Cubic CaLaPt4 from first principles

The starting structure is a calculated one from the Alexandria database (agm003202371).

How was it computed?
The geometry is from r2SCAN (our DFT code, 500 eV cutoff) under symmetry constraints. Values from PBEsol (our DFT code) follow a separate relaxation.

Computing times, on virtual CPUs of a shared Intel Xeon server
Method | k-points | One run
r2SCAN (our DFT code) | 9×9×9 | 74 s on 1 CPU
PBEsol (our DFT code) | 9×9×9 | 54 s on 1 CPU
MS-B86bl (VASP) | 9×9×9 | not given
r2SCAN+SOC (our DFT code) | 9×9×9 | 2.6 min on 1 CPU
HSE06 (our DFT code) | 7×7×7 | 83 s on 6 CPUs
HSE03 (our DFT code) | 7×7×7 | 79 s on 6 CPUs
One run is the wall time to compute the 6-atom cell from scratch, at fixed geometry with those k-points, plus any analysis of its bands, orbitals and charges, which differs between methods.

The plasma energy is the unscreened one, from the bands' slopes on the Fermi surface, which was sampled on a fine grid of its own, and not on the k-mesh. It is not the plasmon's energy, which is shifted by transitions between bands. Among metals that have been measured, Drude fits to optical data mostly come within 10% of such values for simple and noble metals. They are up to about 40% lower for transition metals and their compounds, and lower still for strongly correlated ones. Spin-orbit coupling can matter with Pt: in tests on metals with 5d elements, it lowered the plasma energy by 5% typically and 17% at most. The resistivity is only the part that phonons cause in a perfect, ordered crystal, by the Boltzmann equation with harmonic phonons and no thermal expansion. In tests, half of 74 compounds measured 1.1 to 2 times r2SCAN's value, or 1.2 to 2.1 times PBEsol's, in part from their defects. A quarter measured more, carbides often several times as much, and a few about a third less than was computed. Spin-orbit coupling is left out, and can matter with Pt: in tests with Ta, W, Re, Ir and Pt, leaving it out put the resistivity 4 to 36% low.

Where are the atoms?
The crystal is cubic (F-43m). Its primitive cell in JSON:
{"lattice_angstrom": [[0.0, 3.8701, 3.8701], [3.8701, 0.0, 3.8701], [3.8701, 3.8701, 0.0]], "species": ["Ca", "La", "Pt", "Pt", "Pt", "Pt"], "fractional": [[0.0, 0.0, 0.0], [0.75, 0.75, 0.75], [0.3745, 0.8765, 0.3745], [0.3745, 0.3745, 0.8765], [0.3745, 0.3745, 0.3745], [0.8765, 0.3745, 0.3745]]}

What does the calculation predict?
Property | Method and value
Formation energy (eV/atom) | r2SCAN gives −1.113, PBEsol gives −1.015
Volume per atom (Å³) | r2SCAN gives 19.32, PBEsol gives 18.87
Resistivity from phonons at 300 K (mean over directions), in μΩ cm | r2SCAN gives 33.1, PBEsol gives 34.0
Drude plasma energy (mean over directions), in eV | r2SCAN gives 4.56, PBEsol gives 4.44

It has no band gap in r2SCAN. It has none in HSE06 or HSE03 either.

What is known of its stability?
At 0 K, r2SCAN finds no imaginary vibration in a supercell of 48 atoms.